Relaxed structures: GaAl2As3

Biaxial strain was applied to GaAl2As3 in the (10-10) plane. Positive strain is tensile. Indices refer to the conventional cell of the ordered crystal (P3m1). On the cubic axes of the simpler crystal in which Al and Ga aren't told apart, (10-10) is of the type {211}. The atoms and the rest of the lattice relaxed, so that the only stress is the imposed one.

GaAl2As3 (P3m1), relaxed in r2SCAN (VASP):
{"group": "P3m1", "cell": {"a": 4.013, "c": 9.824}, "sites": [["Al", "1b", "1/3", "2/3", 0.3329], ["Al", "1c", "2/3", "1/3", 0.6664], ["As", "1a", 0, 0, 0.2505], ["As", "1b", "1/3", "2/3", 0.5834], ["As", "1c", "2/3", "1/3", 0.9164], ["Ga", "1a", 0, 0, 0.0004]]}

GaAl2As3 (P3m1), -2% biaxial strain in the (10-10) plane, relaxed in r2SCAN (VASP):
{"group": "Cm", "cell": {"a": 7.038, "b": 3.933, "c": 9.627, "beta": 90.61}, "sites": [["Al", "2a", 0.1652, 0.5, 0.6656], ["Al", "2a", 0.3322, 0, 0.3321], ["As", "2a", 0.0014, 0, 0.2514], ["As", "2a", 0.1678, 0.5, 0.9171], ["As", "2a", 0.3344, 0, 0.5843], ["Ga", "2a", 0.499, 0.5, 0.9995]]}

GaAl2As3 (P3m1), -2% biaxial strain in the (10-10) plane, relaxed in PBEsol (VASP):
{"group": "Cm", "cell": {"a": 7.048, "b": 3.934, "c": 9.629, "beta": 90.62}, "sites": [["Al", "2a", 0.1652, 0.5, 0.6657], ["Al", "2a", 0.3321, 0, 0.3319], ["As", "2a", 0.0015, 0, 0.251], ["As", "2a", 0.1678, 0.5, 0.9177], ["As", "2a", 0.3346, 0, 0.5844], ["Ga", "2a", 0.4987, 0.5, 0.9993]]}

GaAl2As3 (P3m1), -1% biaxial strain in the (10-10) plane, relaxed in r2SCAN (VASP):
{"group": "Cm", "cell": {"a": 6.993, "b": 3.973, "c": 9.725, "beta": 90.3}, "sites": [["Al", "2a", 0.166, 0.5, 0.666], ["Al", "2a", 0.3328, 0, 0.3325], ["As", "2a", 0.0007, 0, 0.2509], ["As", "2a", 0.1672, 0.5, 0.9168], ["As", "2a", 0.3339, 0, 0.5838], ["Ga", "2a", 0.4995, 0.5, 0]]}

GaAl2As3 (P3m1), -1% biaxial strain in the (10-10) plane, relaxed in PBEsol (VASP):
{"group": "Cm", "cell": {"a": 6.999, "b": 3.974, "c": 9.727, "beta": 90.31}, "sites": [["Al", "2a", 0.1659, 0.5, 0.6662], ["Al", "2a", 0.3328, 0, 0.3324], ["As", "2a", 0.0008, 0, 0.2505], ["As", "2a", 0.1672, 0.5, 0.9173], ["As", "2a", 0.334, 0, 0.5839], ["Ga", "2a", 0.4994, 0.5, 0.9998]]}

GaAl2As3 (P3m1), +1% biaxial strain in the (10-10) plane, relaxed in r2SCAN (VASP):
{"group": "Cm", "cell": {"a": 6.909, "b": 4.053, "c": 9.922, "beta": 90.28}, "sites": [["Al", "2a", 0.1661, 0.5, 0.3332], ["Al", "2a", 0.3326, 0, 0.6668], ["As", "2a", 0.0006, 0, 0.2501], ["As", "2a", 0.1671, 0.5, 0.583], ["As", "2a", 0.3339, 0, 0.9161], ["Ga", "2a", 0.4996, 0.5, 0.0007]]}

GaAl2As3 (P3m1), +1% biaxial strain in the (10-10) plane, relaxed in PBEsol (VASP):
{"group": "Cm", "cell": {"a": 6.908, "b": 4.054, "c": 9.923, "beta": 90.3}, "sites": [["Al", "2a", 0.1661, 0.5, 0.3331], ["Al", "2a", 0.3326, 0, 0.6671], ["As", "2a", 0.0007, 0, 0.2496], ["As", "2a", 0.1672, 0.5, 0.583], ["As", "2a", 0.3339, 0, 0.9166], ["Ga", "2a", 0.4994, 0.5, 0.0006]]}

GaAl2As3 (P3m1), +2% biaxial strain in the (10-10) plane, relaxed in r2SCAN (VASP):
{"group": "Cm", "cell": {"a": 6.871, "b": 4.093, "c": 10.02, "beta": 90.55}, "sites": [["Al", "2a", 0.1656, 0.5, 0.3335], ["Al", "2a", 0.332, 0, 0.6671], ["As", "2a", 0.0012, 0, 0.2498], ["As", "2a", 0.1676, 0.5, 0.5827], ["As", "2a", 0.3344, 0, 0.9158], ["Ga", "2a", 0.4992, 0.5, 0.001]]}

GaAl2As3 (P3m1), +2% biaxial strain in the (10-10) plane, relaxed in PBEsol (VASP):
{"group": "Cm", "cell": {"a": 6.865, "b": 4.094, "c": 10.022, "beta": 90.6}, "sites": [["Al", "2a", 0.1656, 0.5, 0.3334], ["Al", "2a", 0.332, 0, 0.6674], ["As", "2a", 0.0014, 0, 0.2492], ["As", "2a", 0.1678, 0.5, 0.5826], ["As", "2a", 0.3343, 0, 0.9163], ["Ga", "2a", 0.4989, 0.5, 0.001]]}

GaAl2As3 (P3m1), +2% biaxial strain in the (10-10) plane, other dimensions held, relaxed in r2SCAN (VASP):
{"group": "Cm", "cell": {"a": 6.95, "b": 4.093, "c": 10.02, "beta": 90.0}, "sites": [["Al", "2a", 0.1657, 0.5, 0.3333], ["Al", "2a", 0.3323, 0, 0.6669], ["As", "2a", 0.0008, 0, 0.2501], ["As", "2a", 0.1673, 0.5, 0.583], ["As", "2a", 0.3344, 0, 0.916], ["Ga", "2a", 0.4996, 0.5, 0.0007]]}

GaAl2As3 (P3m1), +2% biaxial strain in the (10-10) plane, other dimensions held, relaxed in PBEsol (VASP):
{"group": "Cm", "cell": {"a": 6.952, "b": 4.094, "c": 10.022, "beta": 90.0}, "sites": [["Al", "2a", 0.1657, 0.5, 0.3332], ["Al", "2a", 0.3324, 0, 0.6671], ["As", "2a", 0.0009, 0, 0.2496], ["As", "2a", 0.1676, 0.5, 0.5829], ["As", "2a", 0.3342, 0, 0.9165], ["Ga", "2a", 0.4992, 0.5, 0.0007]]}
